ZrVP (Pnma)

The starting structure is Materials Project mp-22302.

VASP relaxed the atoms and the lattice in PBE, with PBE PAW potentials (P, V_pv, Zr_sv), a 520 eV cutoff, Gaussian smearing of 0.1 eV and 4×8×4 k-points along the computed cell's own vectors. The spins are collinear and spin–orbit coupling is left out, so no moment has an orbital part. An atom's moment is the part within a sphere round it, so the atoms' moments needn't add up to the cell's.

Computing times, on virtual CPUs of a shared server
Method | k-points | Work | Runs | Total CPU time
PBE (VASP) | 4×8×4 | 1 cell of 12 atoms, relaxed | 5 | 3.2 h
A total includes any relaxation, mostly from another method's geometry, and further runs for band edges, spin states, other properties or references, whose cells and meshes can differ.

The PBE formation energy is against the pure elements, each relaxed by the same method, and has no fitted corrections. In a test on known compounds, such values lay typically 0.05 eV per atom from measured enthalpies, and over 0.18 in one case of ten. It doesn't show whether the crystal is stable against other compounds.

Property | Method and value
Net spin moment of the 12-atom cell | PBE gives 0.00 μB
Formation energy | PBE gives −1.131 eV/atom
Volume | PBE gives 15.37 Å³ per atom

In PBE the state given has no atom with a moment of 0.1 μB or more, and no gap or one of under 0.1 eV. Its spins started with sizes of 2.5 μB on V. The crystal was first relaxed from a start with parallel spins, and two other patterns of signs were then tried at that geometry. Both ended with much the same moments as the first. An order that wasn't tried may lie lower. The relaxation kept the symmetry of the atoms and their starting spins. Any distortions of under 0.02 Å were then averaged out.

The crystal is orthorhombic, Pnma (No. 62), with a = 6.637 Å, b = 3.514 Å, c = 7.907 Å. These and the sites are of the conventional cell, and the computed one has 12 atoms.

Element | Site | Position | Spin moment in PBE (μB)
P | 4c | 0.2615, 1/4, 0.1368 | 0.00
V | 4c | 0.1285, 1/4, 0.4423 | 0.00
Zr | 4c | 0.0391, 1/4, 0.8304 | 0.00

The measured lattice constant a is 6.602 Å (Crystallography Open Database entry 1534680, 1992), while PBE gives 6.637 Å. The measured lattice constant b is 3.538 Å (Crystallography Open Database entry 1534680, 1992), while PBE gives 3.514 Å. The measured lattice constant c is 7.908 Å (Crystallography Open Database entry 1534680, 1992), while PBE gives 7.907 Å.